Relaxed structures: Au3Cu2

In Au3Cu2, a fraction x of the Au atoms was replaced by Pd. Every composition used one cell of 10 atoms with 6 of these sites, and the atoms and the lattice relaxed.

Au3Cu2 (Fmmm), relaxed in r2SCAN (our DFT code) (doubtful: the k-mesh, or the interpolation on it, may be too coarse):
{"group": "Fmmm", "cell": {"a": 4.059, "b": 4.062, "c": 18.385}, "sites": [["Au", "4a", 0, 0, 0], ["Au", "8i", 0, 0, 0.1911], ["Cu", "8i", 0, 0, 0.4038]]}

Au3Cu2 (Fmmm), relaxed in PBEsol (our DFT code) (doubtful: the k-mesh, or the interpolation on it, may be too coarse):
{"group": "Fmmm", "cell": {"a": 4.018, "b": 4.02, "c": 18.307}, "sites": [["Au", "4a", 0, 0, 0], ["Au", "8i", 0, 0, 0.1918], ["Cu", "8i", 0, 0, 0.4036]]}

Au3Cu2 (Fmmm), relaxed in vdW-DF3-opt2 (Quantum ESPRESSO) (doubtful: the k-mesh, or the interpolation on it, may be too coarse):
{"group": "Fmmm", "cell": {"a": 4.061, "b": 4.063, "c": 18.341}, "sites": [["Au", "4a", 0, 0, 0], ["Au", "8i", 0, 0, 0.1916], ["Cu", "8i", 0, 0, 0.4037]]}

Au3Cu2 (started in Fmmm), relaxed in r2SCAN+D3(BJ) (our DFT code) (doubtful: the k-mesh, or the interpolation on it, may be too coarse):
{"group": "I4/mmm", "cell": {"a": 2.857, "c": 18.195}, "sites": [["Au", "2a", 0, 0, 0], ["Au", "4e", 0, 0, 0.1912], ["Cu", "4e", 0, 0, 0.4038]]}

PdAu5Cu4 (Cmmm), relaxed in r2SCAN+D3(BJ) (our DFT code) (doubtful: the k-mesh, or the interpolation on it, may be too coarse):
{"group": "Cmmm", "cell": {"a": 3.99, "b": 18.364, "c": 3.979}, "sites": [["Au", "2c", 0, 0.5, 0.5], ["Au", "4i", 0, 0.1898, 0], ["Au", "4j", 0, 0.3093, 0.5], ["Cu", "4i", 0, 0.4061, 0], ["Cu", "4j", 0, 0.0939, 0.5], ["Pd", "2a", 0, 0, 0]]}

Pd2AuCu2 (Cmcm), relaxed in PBEsol (our DFT code):
{"group": "Cmcm", "cell": {"a": 3.961, "b": 17.468, "c": 3.978}, "sites": [["Au", "4c", 0, 0.4425, 0.75], ["Cu", "4c", 0, 0.1554, 0.25], ["Cu", "4c", 0, 0.3448, 0.25], ["Pd", "4c", 0, 0.058, 0.75], ["Pd", "4c", 0, 0.2499, 0.75]]}

Pd2AuCu2 (Cmcm), relaxed in vdW-DF3-opt2 (Quantum ESPRESSO):
{"group": "Cmcm", "cell": {"a": 4.027, "b": 17.279, "c": 4.046}, "sites": [["Au", "4c", 0, 0.4421, 0.75], ["Cu", "4c", 0, 0.1556, 0.25], ["Cu", "4c", 0, 0.3445, 0.25], ["Pd", "4c", 0, 0.0587, 0.75], ["Pd", "4c", 0, 0.2499, 0.75]]}

Pd2AuCu2 (Cmcm), relaxed in r2SCAN+D3(BJ) (our DFT code):
{"group": "Cmcm", "cell": {"a": 4.0, "b": 17.153, "c": 4.017}, "sites": [["Au", "4c", 0, 0.0583, 0.75], ["Cu", "4c", 0, 0.1557, 0.25], ["Cu", "4c", 0, 0.3441, 0.25], ["Pd", "4c", 0, 0.25, 0.75], ["Pd", "4c", 0, 0.4409, 0.75]]}

Pd2AuCu2 (Cmcm), relaxed in HSE06 (our DFT code):
{"group": "Cmcm", "cell": {"a": 4.071, "b": 17.146, "c": 4.092}, "sites": [["Au", "4c", 0, 0.0576, 0.75], ["Cu", "4c", 0, 0.1556, 0.25], ["Cu", "4c", 0, 0.3443, 0.25], ["Pd", "4c", 0, 0.2498, 0.75], ["Pd", "4c", 0, 0.4412, 0.75]]}

Pd5AuCu4 (Amm2), relaxed in PBEsol (our DFT code):
{"group": "Amm2", "cell": {"a": 3.914, "b": 3.912, "c": 17.689}, "sites": [["Au", "2a", 0, 0, 0.1947], ["Cu", "2a", 0, 0, 0.4033], ["Cu", "2a", 0, 0, 0.5956], ["Cu", "2b", 0.5, 0, 0.0956], ["Cu", "2b", 0.5, 0, 0.9034], ["Pd", "2a", 0, 0, 0.8075], ["Pd", "2a", 0, 0, 0.9992], ["Pd", "2b", 0.5, 0, 0.3072], ["Pd", "2b", 0.5, 0, 0.4995], ["Pd", "2b", 0.5, 0, 0.6941]]}

Pd5AuCu4 (Amm2), relaxed in r2SCAN+D3(BJ) (our DFT code):
{"group": "Amm2", "cell": {"a": 3.928, "b": 3.93, "c": 17.551}, "sites": [["Au", "2a", 0, 0, 0.8057], ["Cu", "2a", 0, 0, 0.4047], ["Cu", "2a", 0, 0, 0.5965], ["Cu", "2b", 0.5, 0, 0.0964], ["Cu", "2b", 0.5, 0, 0.9047], ["Pd", "2a", 0, 0, 0.0007], ["Pd", "2a", 0, 0, 0.192], ["Pd", "2b", 0.5, 0, 0.3067], ["Pd", "2b", 0.5, 0, 0.5005], ["Pd", "2b", 0.5, 0, 0.6921]]}

Pd5AuCu4 (Amm2), relaxed in HSE06 (our DFT code):
{"group": "Amm2", "cell": {"a": 4.053, "b": 4.055, "c": 17.096}, "sites": [["Au", "2a", 0, 0, 0.8053], ["Cu", "2a", 0, 0, 0.4048], ["Cu", "2a", 0, 0, 0.5964], ["Cu", "2b", 0.5, 0, 0.0964], ["Cu", "2b", 0.5, 0, 0.9049], ["Pd", "2a", 0, 0, 0.0006], ["Pd", "2a", 0, 0, 0.1919], ["Pd", "2b", 0.5, 0, 0.3069], ["Pd", "2b", 0.5, 0, 0.5008], ["Pd", "2b", 0.5, 0, 0.692]]}

Pd3Cu2 (I4/mmm), relaxed in r2SCAN (our DFT code):
{"group": "I4/mmm", "cell": {"a": 2.747, "c": 18.023}, "sites": [["Cu", "4e", 0, 0, 0.4027], ["Pd", "2a", 0, 0, 0], ["Pd", "4e", 0, 0, 0.1941]]}

Pd3Cu2 (I4/mmm), relaxed in PBEsol (our DFT code):
{"group": "I4/mmm", "cell": {"a": 2.727, "c": 17.917}, "sites": [["Cu", "4e", 0, 0, 0.4025], ["Pd", "2a", 0, 0, 0], ["Pd", "4e", 0, 0, 0.1947]]}

Pd3Cu2 (I4/mmm), relaxed in vdW-DF3-opt2 (Quantum ESPRESSO):
{"group": "I4/mmm", "cell": {"a": 2.755, "c": 17.955}, "sites": [["Cu", "4e", 0, 0, 0.4027], ["Pd", "2a", 0, 0, 0], ["Pd", "4e", 0, 0, 0.1944]]}

Pd3Cu2 (I4/mmm), relaxed in r2SCAN+D3(BJ) (our DFT code):
{"group": "I4/mmm", "cell": {"a": 2.73, "c": 17.876}, "sites": [["Cu", "4e", 0, 0, 0.4028], ["Pd", "2a", 0, 0, 0], ["Pd", "4e", 0, 0, 0.1942]]}

Pd3Cu2 (I4/mmm), relaxed in HSE06 (our DFT code):
{"group": "I4/mmm", "cell": {"a": 2.746, "c": 18.309}, "sites": [["Cu", "4e", 0, 0, 0.4024], ["Pd", "2a", 0, 0, 0], ["Pd", "4e", 0, 0, 0.1947]]}
